Relaxed structures: In6Te2Se3S

In In6Te2Se3S, one In atom in 18 (site 6 of 6) was replaced by Sn or Pb. All runs used one cell of 36 atoms, in which the atoms and the lattice relaxed.

In6Te2Se3S (P3m1), relaxed in r2SCAN+D3(BJ) (VASP):
{"group": "P3m1", "cell": {"a": 4.1, "c": 25.541}, "sites": [["In", "1a", 0, 0, 0.0023], ["In", "1a", 0, 0, 0.893], ["In", "1b", "1/3", "2/3", 0.5502], ["In", "1b", "1/3", "2/3", 0.6593], ["In", "1c", "2/3", "1/3", 0.2181], ["In", "1c", "2/3", "1/3", 0.3269], ["S", "1c", "2/3", "1/3", 0.5096], ["Se", "1a", 0, 0, 0.1701], ["Se", "1b", "1/3", "2/3", 0.0498], ["Se", "1b", "1/3", "2/3", 0.8449], ["Te", "1a", 0, 0, 0.3852], ["Te", "1c", "2/3", "1/3", 0.7176]]}

Sn substituting for In (site 6 of 6) in In6Te2Se3S (P3m1), 1 in 18, spin-polarized, relaxed in r2SCAN+D3(BJ) (VASP):
{"group": "P31m", "cell": {"a": 7.11, "c": 25.588}, "sites": [["In", "1a", 0, 0, 0.7866], ["In", "2b", "1/3", "2/3", 0.6736], ["In", "2b", "1/3", "2/3", 0.7828], ["In", "3c", 0, 0.3331, 0.4489], ["In", "3c", 0, 0.3333, 0.34], ["In", "3c", 0, 0.6665, 0.1077], ["In", "3c", 0, 0.6667, 0.9985], ["S", "1a", 0, 0, 0.4898], ["S", "2b", "1/3", "2/3", 0.4896], ["Se", "3c", 0, 0.3332, 0.1554], ["Se", "3c", 0, 0.3332, 0.951], ["Se", "3c", 0, 0.6586, 0.8312], ["Sn", "1a", 0, 0, 0.6701], ["Te", "1a", 0, 0, 0.2819], ["Te", "2b", "1/3", "2/3", 0.282], ["Te", "3c", 0, 0.6603, 0.6122]]}

Sn substituting for In (site 6 of 6) in In6Te2Se3S (P3m1), 1 in 18, spin-polarized, relaxed in rev-vdW-DF2 (VASP):
{"group": "P31m", "cell": {"a": 7.165, "c": 25.391}, "sites": [["In", "1a", 0, 0, 0.2125], ["In", "2b", "1/3", "2/3", 0.2165], ["In", "2b", "1/3", "2/3", 0.3274], ["In", "3c", 0, 0.3331, 0.0022], ["In", "3c", 0, 0.3336, 0.8914], ["In", "3c", 0, 0.6665, 0.6608], ["In", "3c", 0, 0.6668, 0.5502], ["S", "1a", 0, 0, 0.5082], ["S", "2b", "1/3", "2/3", 0.5082], ["Se", "3c", 0, 0.3419, 0.1666], ["Se", "3c", 0, 0.6666, 0.0512], ["Se", "3c", 0, 0.6669, 0.8421], ["Sn", "1a", 0, 0, 0.3309], ["Te", "1a", 0, 0, 0.7201], ["Te", "2b", "1/3", "2/3", 0.7202], ["Te", "3c", 0, 0.3395, 0.3902]]}

Pb substituting for In (site 6 of 6) in In6Te2Se3S (P3m1), 1 in 18, spin-polarized, relaxed in r2SCAN+D3(BJ) (VASP):
{"group": "P31m", "cell": {"a": 7.117, "c": 25.672}, "sites": [["In", "1a", 0, 0, 0.2073], ["In", "2b", "1/3", "2/3", 0.2185], ["In", "2b", "1/3", "2/3", 0.3279], ["In", "3c", 0, 0.3333, 0.001], ["In", "3c", 0, 0.3336, 0.8922], ["In", "3c", 0, 0.6673, 0.6604], ["In", "3c", 0, 0.6675, 0.5519], ["Pb", "1a", 0, 0, 0.327], ["S", "1a", 0, 0, 0.5111], ["S", "2b", "1/3", "2/3", 0.5119], ["Se", "3c", 0, 0.3494, 0.1676], ["Se", "3c", 0, 0.6669, 0.8446], ["Se", "3c", 0, 0.6671, 0.0482], ["Te", "1a", 0, 0, 0.7185], ["Te", "2b", "1/3", "2/3", 0.7181], ["Te", "3c", 0, 0.3454, 0.3889]]}

Pb substituting for In (site 6 of 6) in In6Te2Se3S (P3m1), 1 in 18, spin-polarized, relaxed in rev-vdW-DF2 (VASP) (doubtful):
{"group": "P31m", "cell": {"a": 7.177, "c": 25.396}, "sites": [["In", "1a", 0, 0, 0.2088], ["In", "2b", "1/3", "2/3", 0.2167], ["In", "2b", "1/3", "2/3", 0.3277], ["In", "3c", 0, 0.3329, 0.0019], ["In", "3c", 0, 0.3336, 0.8911], ["In", "3c", 0, 0.6674, 0.6615], ["In", "3c", 0, 0.6679, 0.551], ["Pb", "1a", 0, 0, 0.33], ["S", "1a", 0, 0, 0.5085], ["S", "2b", "1/3", "2/3", 0.5097], ["Se", "3c", 0, 0.3464, 0.1653], ["Se", "3c", 0, 0.6665, 0.0506], ["Se", "3c", 0, 0.6669, 0.842], ["Te", "1a", 0, 0, 0.721], ["Te", "2b", "1/3", "2/3", 0.7205], ["Te", "3c", 0, 0.3494, 0.391]]}
